Trigonal ZrSn4S10 from first principles

The starting structure is that of SnS2 (P-3m1), with 1/5 of the Sn replaced by Zr in one ordered arrangement.

Structure relaxed by PBE+D3(BJ) in the program VASP. Also run on that structure: the hybrid HSE06@PBE (GPAW). Relaxed separately: the machine-learned potential PET-OMat-S+D3(BJ).

Computing times, on virtual CPUs of a shared server
Method | k-points | One run
PBE+D3(BJ) (VASP) | 8×8×1 | not given
GLLB-SC (GPAW) | 8×8×1 | 2.7 min on 2 CPUs
HSE06@PBE (GPAW) | 4×4×1 | 2.6 min on 4 CPUs
PET-OMat-S+D3(BJ) | n/a | under 1 s on 1 CPU
One run is the wall time to compute the 15-atom cell from scratch, at fixed geometry with those k-points, plus any analysis of its bands, orbitals and charges, which differs between methods.

The formation energy's elemental references include the S8 molecule. In PBE+D3(BJ), the valence edge lies off the points of symmetry and was only roughly located, which at times puts the hole mass 10% or more off.

The crystal is trigonal, P-3m1 (No. 164), with a = 3.660 Å, c = 28.905 Å. Its sites are S 2d (2/3, 1/3, 0.0492), 2d (1/3, 2/3, 0.1517), 2d (2/3, 1/3, 0.2500), 2d (1/3, 2/3, 0.3524), 2d (2/3, 1/3, 0.4498); Zr 1b (0, 0, 1/2); Sn 2c (0, 0, 0.1005), 2c (0, 0, 0.3012). Zr has 6 S at 2.56 Å; Sn has 6 S at 2.58 Å.

Property | Method and value
Band gap (eV) | PBE+D3(BJ) gives 0.92, HSE06@PBE gives 1.85
Formation energy (eV/atom) | PBE+D3(BJ) gives −0.756, PET-OMat-S+D3(BJ) gives −0.772
Volume per atom (Å³) | PBE+D3(BJ) gives 22.36, PET-OMat-S+D3(BJ) gives 22.45
Bulk modulus (GPa) | PET-OMat-S+D3(BJ) gives 39
Harmonic-mean electron mass (m_e) | PBE+D3(BJ) gives 0.589
Harmonic-mean hole mass (m_e) | PBE+D3(BJ) gives 1.02

In PBE+D3(BJ) the gap is indirect; the valence edge is mainly S p; the conduction edge is mainly Zr d and S p. Local-orbital vdW-DF in the program SIESTA disagrees on the harmonic-mean hole mass, giving 1.66 m_e.

At 0 K, PBE+D3(BJ) finds no imaginary vibration at the zone centre.